In5GaAs6 (C222)

This crystal was modelled from In5GaSb6 (C222; itself made from InSb by substitution) by replacing Sb by As.

Method
The geometry is from r2SCAN (our DFT code, 500 eV cutoff) under symmetry constraints. Single-point runs followed with the hybrid HSE06 (VASP).

Computing times, on virtual CPUs of a shared AMD EPYC server
Method | k-points | One run
r2SCAN (our DFT code) | 4×4×4 | 1.7 min on 1 CPU
r2SCAN+D3(BJ) (our DFT code) | 4×4×4 | 43 s on 1 CPU
TASK (VASP) | 4×4×4 | not given
PBE0 (VASP) | 2×2×2 | not given
HSE06 (VASP) | 2×2×2 | not given
One run is the wall time to compute the 12-atom cell from scratch, at fixed geometry with those k-points, plus any analysis of its bands, orbitals and charges, which differs between methods.

For the thermal conductivity, force constants were fitted to randomly displaced supercells, with k-meshes of their own, for the phonons' Boltzmann equation with three-phonon, four-phonon and isotope scattering. The crystal is perfect, ordered and at its 0 K volume, and conduction and scattering by electrons are left out. With r2SCAN or PBEsol, half of about 90 measured crystals came within a fifth and nine in ten within a factor of 2, not counting the softest and most anharmonic, for which no value is given. Where a gap was too narrow for Born charges, long-range dipole forces are left out, which in tests changed a value by up to about 10%. A random alloy can conduct several times less than an ordered one, and tens of times less if its masses differ widely. A learned potential lacks long-range dipole forces, and is typically 10 to 25% from DFT.

Structure
The crystal is orthorhombic (C222). Its primitive cell in extended XYZ format, in Å:
12
Lattice="3.0176 -9.0454 0 3.0176 9.0454 0 0 0 6.0357" pbc="T T T"
Ga 3.018 0 0
In 3.018 -6.049 0
In 3.018 6.049 0
In 3.018 2.957 3.018
In 3.018 -2.957 3.018
In 0 0 3.018
As 1.574 -1.427 4.603
As 4.461 1.427 4.603
As 1.509 4.523 4.498
As 4.461 -1.427 1.432
As 1.574 1.427 1.432
As 1.509 -4.523 1.537

Properties
Band gap (eV): r2SCAN gives 0.16, HSE06 gives 0.51
Formation energy (eV/atom): r2SCAN gives −0.394
Volume per atom (Å³): r2SCAN gives 27.46
Mean lattice thermal conductivity at 300 K (W/(m K)): r2SCAN gives 15.9

The r2SCAN gap is so narrow that the bands may be crossed or inverted. PBE0 typically makes a semiconductor's gap 0.5 eV too wide. The hybrid PBE0 in the program VASP disagrees on the band gap, giving 1.00 eV. PBEsol in our DFT code disagrees on the formation energy, giving −0.208 eV/atom.

Experiment
The measured band gap is 0.54 eV at 12 K (Bergstrom, 2010; one of 2 reports; on samples of about this composition whose sites are disordered), while HSE06 gives 0.51 eV.

Stability
At 0 K, r2SCAN finds no imaginary vibration at the zone centre.